Computed properties of PtNiCo2 (C2/m)

PtNiCo2 was derived from PtNiCu2 (C2/m; itself made from PtCu by substitution) by replacing Cu by Co.

The geometry is from PBEsol (VASP, 500 eV cutoff) under symmetry constraints. Values from the machine-learned potential PET-OMat-S follow a separate relaxation.

Computing times, on virtual CPUs of a shared server
Method | k-points | One run
PBEsol (VASP) | 14×14×8 | 3.6 min on 4 CPUs
PET-OMat-S | n/a | under 1 s on 1 CPU
One run is the wall time to compute the 4-atom cell from scratch, at fixed geometry with those k-points, plus any analysis of its bands, orbitals and charges, which differs between methods.

The plasma energy is the unscreened one, from the bands' slopes on the Fermi surface, which was sampled on a fine grid of its own, and not on the k-mesh. It is not the plasmon's energy, which is shifted by transitions between bands. Among metals that have been measured, Drude fits to optical data mostly come within 10% of such values for simple and noble metals. They are up to about 40% lower for transition metals and their compounds, and lower still for strongly correlated ones. The mean over directions is a root mean square. Spin-orbit coupling can matter with Pt: in tests on metals with 5d elements, it lowered the plasma energy by 5% typically and 17% at most. Bulk PtNiCo2 was computed with parallel spins. At its relaxed geometry under PBEsol, the lower of two antiparallel starts ends about 55 meV per magnetic atom higher, and no other order was tried.

Formation energy (eV/atom): PBEsol gives −0.021, PET-OMat-S gives −0.034
Spin moment per atom (μB): PBEsol gives 1.09
Volume per atom (Å³): PBEsol gives 11.74, PET-OMat-S gives 12.23
Drude plasma energy (mean over directions), in eV: PBEsol gives 5.84

It has no band gap in PBEsol, and the states at the Fermi level are mainly Co d and Ni d.

At 0 K, PET-OMat-S finds no imaginary vibration in a supercell of 32 atoms.

The crystal is monoclinic (C2/m). Its primitive cell in POSCAR format:
PtNiCo2
1.0
4.2179 -1.2966 0.0196
4.2179 1.2966 0.0196
-0.8205 0 4.2895
Ni Co Pt
1 2 1
Direct
0 0 0.5
0.7479 0.7479 0.7358
0.2521 0.2521 0.2642
0.5 0.5 0